Relaxed structures: In2SeS

Biaxial strain was applied to In2SeS in the (001) plane. Positive strain is tensile. Indices refer to the conventional cell of the ordered crystal (Pm). On the hexagonal axes of the simpler crystal in which S and Se aren't told apart, (001) is of the type {0001}. The atoms and the rest of the lattice relaxed, so that the only stress is the imposed one.

In2SeS (Pm), relaxed in PBE+D3(BJ) (VASP):
{"group": "Pm", "cell": {"a": 6.851, "b": 3.959, "c": 16.527, "beta": 97.66}, "sites": [["In", "1a", 0.4443, 0, 0.3319], ["In", "1a", 0.5016, 0, 0.5027], ["In", "1a", 0.9426, 0, 0.8317], ["In", "1a", 0.9946, 0, 0.002], ["In", "1b", 0.0028, 0.5, 0.5029], ["In", "1b", 0.4433, 0.5, 0.832], ["In", "1b", 0.5001, 0.5, 0.0026], ["In", "1b", 0.9503, 0.5, 0.332], ["S", "1a", 0.0908, 0, 0.2621], ["S", "1a", 0.1913, 0, 0.5728], ["S", "1a", 0.687, 0, 0.0724], ["S", "1b", 0.6912, 0.5, 0.5721], ["Se", "1a", 0.583, 0, 0.7509], ["Se", "1b", 0.0838, 0.5, 0.7511], ["Se", "1b", 0.1894, 0.5, 0.0831], ["Se", "1b", 0.5886, 0.5, 0.2515]]}

In2SeS (Pm), -2.4% biaxial strain in the (001) plane, relaxed in PBE+D3(BJ) (VASP):
{"group": "Pm", "cell": {"a": 6.687, "b": 3.864, "c": 16.811, "beta": 97.29}, "sites": [["In", "1a", 0.447, 0, 0.3336], ["In", "1a", 0.5024, 0, 0.501], ["In", "1a", 0.9424, 0, 0.8331], ["In", "1a", 0.994, 0, 0.0001], ["In", "1b", 0.0029, 0.5, 0.5011], ["In", "1b", 0.4427, 0.5, 0.8338], ["In", "1b", 0.4974, 0.5, 0.0009], ["In", "1b", 0.9508, 0.5, 0.3337], ["S", "1a", 0.0921, 0, 0.262], ["S", "1a", 0.1922, 0, 0.5731], ["S", "1a", 0.6861, 0, 0.0725], ["S", "1b", 0.692, 0.5, 0.5728], ["Se", "1a", 0.5822, 0, 0.7509], ["Se", "1b", 0.0832, 0.5, 0.7507], ["Se", "1b", 0.1878, 0.5, 0.0835], ["Se", "1b", 0.5896, 0.5, 0.2509]]}

In2SeS (Pm), -1.2% biaxial strain in the (001) plane, relaxed in PBE+D3(BJ) (VASP):
{"group": "Pm", "cell": {"a": 6.769, "b": 3.912, "c": 16.683, "beta": 97.48}, "sites": [["In", "1a", 0.4456, 0, 0.3328], ["In", "1a", 0.5021, 0, 0.5018], ["In", "1a", 0.9425, 0, 0.8324], ["In", "1a", 0.9941, 0, 0.0009], ["In", "1b", 0.0029, 0.5, 0.502], ["In", "1b", 0.4431, 0.5, 0.833], ["In", "1b", 0.4986, 0.5, 0.0017], ["In", "1b", 0.9505, 0.5, 0.333], ["S", "1a", 0.0914, 0, 0.2622], ["S", "1a", 0.1918, 0, 0.5729], ["S", "1a", 0.6865, 0, 0.0724], ["S", "1b", 0.6916, 0.5, 0.5724], ["Se", "1a", 0.5827, 0, 0.751], ["Se", "1b", 0.0836, 0.5, 0.751], ["Se", "1b", 0.1884, 0.5, 0.0832], ["Se", "1b", 0.5891, 0.5, 0.2513]]}

In2SeS (Pm), +1.2% biaxial strain in the (001) plane, relaxed in PBE+D3(BJ) (VASP):
{"group": "Pm", "cell": {"a": 6.933, "b": 4.007, "c": 16.379, "beta": 97.84}, "sites": [["In", "1a", 0.4433, 0, 0.3312], ["In", "1a", 0.5015, 0, 0.5038], ["In", "1a", 0.9425, 0, 0.8308], ["In", "1a", 0.9947, 0, 0.0028], ["In", "1b", 0.0029, 0.5, 0.5039], ["In", "1b", 0.4435, 0.5, 0.8311], ["In", "1b", 0.5011, 0.5, 0.0034], ["In", "1b", 0.9502, 0.5, 0.3313], ["S", "1a", 0.0905, 0, 0.2622], ["S", "1a", 0.1909, 0, 0.5727], ["S", "1a", 0.6874, 0, 0.0723], ["S", "1b", 0.6908, 0.5, 0.5719], ["Se", "1a", 0.5833, 0, 0.7507], ["Se", "1b", 0.0841, 0.5, 0.7511], ["Se", "1b", 0.1897, 0.5, 0.0829], ["Se", "1b", 0.5884, 0.5, 0.2518]]}

In2SeS (Pm), +2.4% biaxial strain in the (001) plane, relaxed in PBE+D3(BJ) (VASP):
{"group": "Pm", "cell": {"a": 7.016, "b": 4.054, "c": 16.212, "beta": 98.05}, "sites": [["In", "1a", 0.4424, 0, 0.3304], ["In", "1a", 0.502, 0, 0.505], ["In", "1a", 0.9418, 0, 0.8296], ["In", "1a", 0.9945, 0, 0.0037], ["In", "1b", 0.0037, 0.5, 0.5053], ["In", "1b", 0.4431, 0.5, 0.8299], ["In", "1b", 0.5019, 0.5, 0.0043], ["In", "1b", 0.9503, 0.5, 0.3306], ["S", "1a", 0.0902, 0, 0.2623], ["S", "1a", 0.1913, 0, 0.5729], ["S", "1a", 0.6874, 0, 0.0723], ["S", "1b", 0.6912, 0.5, 0.5719], ["Se", "1a", 0.5829, 0, 0.7503], ["Se", "1b", 0.0838, 0.5, 0.7508], ["Se", "1b", 0.1898, 0.5, 0.0827], ["Se", "1b", 0.5883, 0.5, 0.252]]}

In2SeS (Pm), +2.4% biaxial strain in the (001) plane, other dimensions held, relaxed in PBE+D3(BJ) (VASP):
{"group": "Pm", "cell": {"a": 7.016, "b": 4.054, "c": 16.534, "beta": 97.84}, "sites": [["In", "1a", 0.4435, 0, 0.3317], ["In", "1a", 0.5016, 0, 0.5034], ["In", "1a", 0.9426, 0, 0.8313], ["In", "1a", 0.994, 0, 0.0026], ["In", "1b", 0.003, 0.5, 0.5036], ["In", "1b", 0.4435, 0.5, 0.8313], ["In", "1b", 0.5008, 0.5, 0.0027], ["In", "1b", 0.9506, 0.5, 0.3318], ["S", "1a", 0.0916, 0, 0.2647], ["S", "1a", 0.1903, 0, 0.5704], ["S", "1a", 0.6859, 0, 0.0698], ["S", "1b", 0.6902, 0.5, 0.5695], ["Se", "1a", 0.5842, 0, 0.753], ["Se", "1b", 0.0847, 0.5, 0.7534], ["Se", "1b", 0.1888, 0.5, 0.0804], ["Se", "1b", 0.5892, 0.5, 0.2542]]}
